Relaxed structures: ScHfCuGa

Films of ScHfCuGa with (110) faces were cut to different thicknesses. Each has the bulk's composition, and bare surfaces. The in-plane lattice was held at the bulk's, and all atoms relaxed.

ScHfCuGa (F-43m), spin-polarized, relaxed in PBEsol:
{"group": "F-43m", "cell": {"a": 6.503}, "sites": [["Cu", "4c", 0.25, 0.25, 0.25], ["Ga", "4d", 0.25, 0.25, 0.75], ["Hf", "4b", 0, 0, 0.5], ["Sc", "4a", 0, 0, 0]]}

The (110) surface of ScHfCuGa (F-43m), 4.6 Å film, spin-polarized, relaxed in r2SCAN:
8
Lattice="6.5522 0 0 0 4.6331 0 0 0 15.2993" pbc="T T F"
Sc 3.237 2.317 6.173
Ga 1.376 0 6.326
Cu 5.236 0 6.706
Hf 6.532 2.317 6.871
Hf 3.256 0 8.428
Cu 1.96 2.317 8.593
Ga 4.652 2.317 8.973
Sc 6.513 0 9.126

The (110) surface of ScHfCuGa (F-43m), 4.6 Å film, spin-polarized, relaxed in PBEsol:
8
Lattice="6.5033 0 0 0 4.5985 0 0 0 15.2993" pbc="T T F"
Sc 3.229 2.299 6.129
Ga 1.273 0 6.253
Cu 5.239 0 6.557
Hf 0.015 2.299 7.128
Hf 3.266 0 8.171
Cu 1.987 2.299 8.742
Ga 4.524 2.299 9.046
Sc 6.48 0 9.171

The (110) surface of ScHfCuGa (F-43m), 6.9 Å film, spin-polarized, relaxed in r2SCAN:
12
Lattice="6.5522 0 0 0 4.6331 0 0 0 17.5986" pbc="T T F"
Ga 1.577 0 6.328
Sc 3.29 2.317 6.34
Hf 0.035 2.317 6.632
Cu 4.956 0 6.77
Hf 3.195 0 8.799
Sc 6.546 0 8.799
Cu 1.79 2.317 8.799
Ga 4.788 2.317 8.799
Cu 4.956 0 10.829
Hf 0.035 2.317 10.967
Ga 1.577 0 11.271
Sc 3.29 2.317 11.258

The (110) surface of ScHfCuGa (F-43m), 6.9 Å film, spin-polarized, relaxed in PBEsol:
12
Lattice="6.5033 0 0 0 4.5985 0 0 0 17.5986" pbc="T T F"
Ga 1.551 0 6.3
Sc 3.247 2.299 6.357
Hf 0.041 2.299 6.677
Cu 4.926 0 6.759
Sc 0.002 0 8.799
Hf 3.166 0 8.799
Cu 1.825 2.299 8.799
Ga 4.74 2.299 8.799
Cu 4.926 0 10.84
Hf 0.041 2.299 10.922
Sc 3.247 2.299 11.242
Ga 1.551 0 11.299

The (110) surface of ScHfCuGa (F-43m), 9.2 Å film, spin-polarized, relaxed in r2SCAN:
16
Lattice="6.5522 0 0 0 4.6331 0 0 0 19.898" pbc="T T F"
Ga 1.561 0 6.262
Sc 3.294 2.317 6.381
Hf 0.103 2.317 6.573
Cu 5.104 0 6.708
Hf 3.19 0 8.647
Ga 4.909 2.317 8.783
Sc 6.542 0 8.874
Cu 1.506 2.317 8.977
Cu 4.782 0 10.921
Sc 3.265 2.317 11.024
Ga 1.633 0 11.115
Hf 6.466 2.317 11.251
Cu 1.827 2.317 13.19
Hf 3.379 0 13.325
Sc 0.018 0 13.517
Ga 4.837 2.317 13.636

The (110) surface of ScHfCuGa (F-43m), 9.2 Å film, spin-polarized, relaxed in PBEsol:
16
Lattice="6.5033 0 0 0 4.5985 0 0 0 19.898" pbc="T T F"
Ga 1.519 0 6.269
Sc 3.255 2.299 6.433
Hf 0.089 2.299 6.598
Cu 5.089 0 6.742
Hf 3.181 0 8.659
Ga 4.885 2.299 8.793
Sc 0.007 0 8.897
Cu 1.484 2.299 8.984
Cu 4.735 0 10.914
Sc 3.259 2.299 11.001
Ga 1.634 0 11.105
Hf 6.433 2.299 11.239
Cu 1.837 2.299 13.156
Hf 3.34 0 13.3
Sc 0.004 0 13.465
Ga 4.771 2.299 13.629
